Relaxed structures: Cd5HgS6

Shear strain was applied to Cd5HgS6 between [0001] and [11-20]. The strain is the decrease of the right angle between them, in hundredths of a radian. Only the atoms relaxed in the strained cells.

Cd5HgS6 (P3m1), relaxed in LDA (CP2K):
{"group": "P3m1", "cell": {"a": 4.108, "c": 20.105}, "sites": [["Cd", "1a", 0, 0, 0.5004], ["Cd", "1a", 0, 0, 0.8333], ["Cd", "1b", "1/3", "2/3", 0.3338], ["Cd", "1b", "1/3", "2/3", 0.6668], ["Cd", "1b", "1/3", "2/3", 0.9995], ["Hg", "1a", 0, 0, 0.1672], ["S", "1a", 0, 0, 0.2928], ["S", "1a", 0, 0, 0.6256], ["S", "1a", 0, 0, 0.9585], ["S", "1b", "1/3", "2/3", 0.1248], ["S", "1b", "1/3", "2/3", 0.4591], ["S", "1b", "1/3", "2/3", 0.792]]}

Cd5HgS6 (P3m1), +1.12% shear strain between [0001] and [11-20], relaxed in r2SCAN (VASP):
12
Lattice="0.0117 2.087 -3.6147 0.0117 2.087 3.6147 20.3536 0.1141 0" pbc="T T T"
S 5.978 0.041 0
S 12.739 0.076 0
S 19.504 0.113 0
Hg 3.43 4.184 0
Cd 10.209 4.227 0
Cd 16.974 4.264 0
S 2.544 2.104 1.205
Cd 6.81 2.124 1.205
S 9.367 2.144 1.205
Cd 13.58 2.159 1.205
S 16.133 2.181 1.205
Cd 20.341 2.196 1.205

Cd5HgS6 (P3m1), +1.12% shear strain between [0001] and [11-20], relaxed in PBEsol (VASP):
12
Lattice="0.0116 2.0683 -3.5824 0.0116 2.0683 3.5824 20.1899 0.113 0" pbc="T T T"
S 5.926 0.038 0
S 12.635 0.075 0
S 19.347 0.112 0
Hg 3.401 4.149 0
Cd 10.127 4.189 0
Cd 16.839 4.227 0
S 2.524 2.086 1.194
Cd 6.757 2.103 1.194
S 9.29 2.125 1.194
Cd 13.471 2.14 1.194
S 16.003 2.162 1.194
Cd 20.18 2.177 1.194

Cd5HgS6 (P3m1), +1.12% shear strain between [0001] and [11-20], relaxed in LDA (CP2K):
12
Lattice="0.0115 2.0539 -3.5575 0.0115 2.0539 3.5575 20.1072 0.1123 0" pbc="T T T"
S 5.887 0.039 0
S 12.579 0.075 0
S 19.272 0.111 0
Hg 3.386 4.12 0
Cd 10.085 4.16 0
Cd 16.778 4.197 0
S 2.521 2.072 1.186
Cd 6.724 2.089 1.186
S 9.243 2.11 1.186
Cd 13.42 2.125 1.186
S 15.937 2.147 1.186
Cd 20.11 2.161 1.186

Cd5HgS6 (P3m1), +2.25% shear strain between [0001] and [11-20], relaxed in r2SCAN (VASP):
12
Lattice="0.0235 2.087 -3.6147 0.0235 2.087 3.6147 20.3536 0.2292 0" pbc="T T T"
S 5.978 0.082 -0.001
S 12.739 0.153 -0.001
S 19.504 0.226 -0.001
Hg 3.453 4.195 0.001
Cd 10.232 4.282 0
Cd 16.998 4.355 0
S 2.556 2.121 1.206
Cd 6.822 2.161 1.204
S 9.378 2.203 1.205
Cd 13.592 2.232 1.204
S 16.145 2.276 1.205
Cd 20.353 2.305 1.204

Cd5HgS6 (P3m1), +2.25% shear strain between [0001] and [11-20], relaxed in PBEsol (VASP):
12
Lattice="0.0233 2.0683 -3.5824 0.0233 2.0683 3.5824 20.1899 0.2271 0" pbc="T T T"
S 5.926 0.077 0
S 12.635 0.151 0
S 19.347 0.225 -0.001
Hg 3.424 4.161 0.001
Cd 10.15 4.243 0
Cd 16.863 4.317 0
S 2.536 2.104 1.195
Cd 6.769 2.138 1.194
S 9.302 2.182 1.194
Cd 13.483 2.212 1.194
S 16.014 2.257 1.194
Cd 20.192 2.286 1.194

Cd5HgS6 (P3m1), +2.25% shear strain between [0001] and [11-20], relaxed in LDA (CP2K):
12
Lattice="0.0232 2.0539 -3.5575 0.0232 2.0539 3.5575 20.1072 0.2255 0" pbc="T T T"
S 5.887 0.079 -0.001
S 12.579 0.15 -0.001
S 19.272 0.223 -0.001
Hg 3.409 4.132 0.001
Cd 10.108 4.213 0.001
Cd 16.801 4.287 0
S 2.533 2.089 1.187
Cd 6.736 2.125 1.185
S 9.255 2.167 1.187
Cd 13.432 2.196 1.185
S 15.948 2.241 1.186
Cd 20.122 2.269 1.185

Cd5HgS6 (P3m1), +3.38% shear strain between [0001] and [11-20], relaxed in r2SCAN (VASP):
12
Lattice="0.0352 2.087 -3.6147 0.0352 2.087 3.6147 20.3536 0.3442 0" pbc="T T T"
S 5.977 0.123 -0.002
S 12.739 0.23 -0.002
S 19.504 0.339 -0.002
Hg 3.477 4.205 0.004
Cd 10.256 4.337 0.001
Cd 17.021 4.446 0.001
S 2.568 2.137 1.208
Cd 6.834 2.199 1.203
S 9.39 2.262 1.206
Cd 13.603 2.305 1.203
S 16.157 2.371 1.206
Cd 20.365 2.414 1.203

Cd5HgS6 (P3m1), +3.38% shear strain between [0001] and [11-20], relaxed in PBEsol (VASP):
12
Lattice="0.035 2.0683 -3.5824 0.035 2.0683 3.5824 20.1899 0.3412 0" pbc="T T T"
S 5.926 0.116 -0.001
S 12.635 0.227 -0.001
S 19.347 0.338 -0.002
Hg 3.448 4.174 0.002
Cd 10.174 4.296 0.001
Cd 16.886 4.408 0.001
S 2.547 2.122 1.196
Cd 6.781 2.173 1.193
S 9.314 2.239 1.195
Cd 13.495 2.283 1.193
S 16.026 2.351 1.195
Cd 20.204 2.395 1.193

Cd5HgS6 (P3m1), +3.38% shear strain between [0001] and [11-20], relaxed in LDA (CP2K):
12
Lattice="0.0348 2.0539 -3.5575 0.0348 2.0539 3.5575 20.1072 0.3388 0" pbc="T T T"
S 5.887 0.118 -0.002
S 12.579 0.225 -0.002
S 19.272 0.335 -0.002
Hg 3.432 4.144 0.003
Cd 10.131 4.266 0.002
Cd 16.825 4.377 0.001
S 2.545 2.107 1.188
Cd 6.747 2.161 1.184
S 9.266 2.224 1.188
Cd 13.443 2.267 1.184
S 15.96 2.335 1.187
Cd 20.133 2.377 1.184
